Crystal record: Cs4Ca4AsPSb2 (Ama2)

Cs4Ca4AsPSb2 was derived from Cs2Ca2AsSb (P4mm) by replacing 50% of the As by P in an ordered pattern, then rearranging the P and Sb atoms into a pattern of space group Ama2.

We optimised the atoms and lattice with plane-wave r2SCAN in VASP, keeping the symmetry. We then ran the hybrid HSE06 (VASP) on the result.

Computing times, on virtual CPUs of a shared Intel Xeon server
Method | k-points | One run
r2SCAN (VASP) | 3×3×2 | not given
r2SCAN (GPAW) | 3×3×2 | 87 min on 8 CPUs
HLE17 (VASP) | 3×3×2 | not given
HSE06 (VASP) | 1×1×1 | not given
B3LYP (VASP) | 1×1×1 | not given
One run is the wall time to compute the 24-atom cell from scratch, at fixed geometry with those k-points, plus any analysis of its bands, orbitals and charges, which differs between methods.

The HSE06 k-mesh misses a band edge, which was reached by a step of 0.10 eV along the r2SCAN bands. Spin-orbit coupling is left out of the properties listed below, though the crystal holds Sb. The formation energy's elemental references include orthorhombic P.

{"space_group": "Ama2 (No. 40)", "abc_angstrom": [10.605, 10.607, 17.126], "angles": [90, 90, 90], "sites": [["Ca", "8c", 0.0042, 0.2414, 0.3172], ["Ca", "4b", 0.25, 0.0026, 0.3136], ["Ca", "4b", 0.25, 0.494, 0.3213], ["Sb", "4b", 0.25, 0.2494, 0.9151], ["As", "4b", 0.25, 0.247, 0.4008], ["P", "4a", 0, 0, 0.2392], ["Sb", "4a", 0, 0, 0.7214], ["Cs", "4a", 0, 0, 0.0087], ["Cs", "4a", 0, 0, 0.4973], ["Cs", "4b", 0.25, 0.2488, 0.6294], ["Cs", "4b", 0.25, 0.246, 0.1382]]}

Method | Band gap (eV) | Formation energy (eV/atom) | Volume per atom (Å³) | Harmonic-mean electron mass (m_e)
r2SCAN | 1.99 | −1.013 | 40.14 | 0.493
HSE06 | 2.20 | n/a | n/a | n/a

In r2SCAN the gap is indirect; the conduction edge is mainly Cs d and Ca d. PBEsol in the program VASP disagrees on the harmonic-mean electron mass, giving 0.238 m_e.

At 0 K, the machine-learned potential PET-OMat-S+D3(BJ) finds no imaginary vibration at the zone centre.